Relaxed structures: Ga2Al2P3As

One point defect at a time was put into Ga2Al2P3As: Al vacancy (next to 4 P); P-on-Al antisite (next to 4 P). The perfect cell has 32 atoms. Its lattice was held, and the atoms relaxed.

A neutral Al vacancy (next to 4 P) in Ga2Al2P3As (P3m1), 32-atom cell, spin-polarized, relaxed in r2SCAN:
{"group": "P3m1", "cell": {"a": 7.78, "c": 12.815}, "sites": [["Al", "1b", "1/3", "2/3", 0.0052], ["Al", "3d", 0.0007, 0.5003, 0.2517], ["Al", "3d", 0.3359, 0.1679, 0.0083], ["As", "1a", 0, 0, 0.9378], ["As", "3d", 0.0003, 0.5002, 0.9354], ["Ga", "1a", 0, 0, 0.746], ["Ga", "1b", "1/3", "2/3", 0.4989], ["Ga", "3d", 0.0004, 0.5002, 0.744], ["Ga", "3d", 0.3345, 0.1673, 0.4971], ["P", "1a", 0, 0, 0.4413], ["P", "1b", "1/3", "2/3", 0.1901], ["P", "1b", "1/3", "2/3", 0.6837], ["P", "3d", 0.0007, 0.5003, 0.4372], ["P", "3d", 0.3325, 0.1662, 0.6837], ["P", "3d", 0.3371, 0.1686, 0.1909]]}

A neutral Al vacancy (next to 4 P) in Ga2Al2P3As (P3m1), 32-atom cell, spin-polarized, relaxed in PBEsol:
{"group": "P3m1", "cell": {"a": 7.766, "c": 12.788}, "sites": [["Al", "1b", "1/3", "2/3", 0.0066], ["Al", "3d", 0.3346, 0.1673, 0.0122], ["Al", "3d", 0.5012, 0.0023, 0.2505], ["As", "1a", 0, 0, 0.9372], ["As", "3d", 0.5005, 0.0011, 0.9358], ["Ga", "1a", 0, 0, 0.7457], ["Ga", "1b", "1/3", "2/3", 0.4976], ["Ga", "3d", 0.3295, 0.1648, 0.4951], ["Ga", "3d", 0.5001, 0.0002, 0.7435], ["P", "1a", 0, 0, 0.4298], ["P", "1b", "1/3", "2/3", 0.1913], ["P", "1b", "1/3", "2/3", 0.6835], ["P", "3d", 0.0001, 0.5, 0.4372], ["P", "3d", 0.3229, 0.1615, 0.1953], ["P", "3d", 0.3317, 0.1659, 0.6826]]}

A neutral P-on-Al antisite (next to 4 P) in Ga2Al2P3As (P3m1), 32-atom cell, relaxed in r2SCAN (doubtful: the k-mesh, or the interpolation on it, may be too coarse):
{"group": "P3m1", "cell": {"a": 7.78, "c": 12.815}, "sites": [["Al", "1b", "1/3", "2/3", 0.0036], ["Al", "3d", 0.0039, 0.502, 0.2531], ["Al", "3d", 0.3346, 0.1673, 0.0077], ["As", "1a", 0, 0, 0.9395], ["As", "3d", 0.5007, 0.0014, 0.9367], ["Ga", "1a", 0, 0, 0.7467], ["Ga", "1b", "1/3", "2/3", 0.501], ["Ga", "3d", 0.3348, 0.1674, 0.4955], ["Ga", "3d", 0.5006, 0.0012, 0.744], ["P", "1a", 0, 0, 0.2518], ["P", "1a", 0, 0, 0.4287], ["P", "1b", "1/3", "2/3", 0.1891], ["P", "1b", "1/3", "2/3", 0.6854], ["P", "3d", 0.0028, 0.5014, 0.4373], ["P", "3d", 0.3309, 0.1655, 0.6824], ["P", "3d", 0.3371, 0.1686, 0.1947]]}

A neutral P-on-Al antisite (next to 4 P) in Ga2Al2P3As (P3m1), 32-atom cell, relaxed in PBEsol (doubtful: the k-mesh, or the interpolation on it, may be too coarse):
{"group": "P3m1", "cell": {"a": 7.766, "c": 12.788}, "sites": [["Al", "1b", "1/3", "2/3", 0.0032], ["Al", "3d", 0.0045, 0.5023, 0.2532], ["Al", "3d", 0.3344, 0.1672, 0.0086], ["As", "1a", 0, 0, 0.9392], ["As", "3d", 0.501, 0.002, 0.9364], ["Ga", "1a", 0, 0, 0.7464], ["Ga", "1b", "1/3", "2/3", 0.5013], ["Ga", "3d", 0.3345, 0.1672, 0.4949], ["Ga", "3d", 0.5008, 0.0016, 0.7435], ["P", "1a", 0, 0, 0.2513], ["P", "1a", 0, 0, 0.4282], ["P", "1b", "1/3", "2/3", 0.1887], ["P", "1b", "1/3", "2/3", 0.6857], ["P", "3d", 0.0031, 0.5016, 0.4375], ["P", "3d", 0.3306, 0.1653, 0.6819], ["P", "3d", 0.3343, 0.1671, 0.196]]}
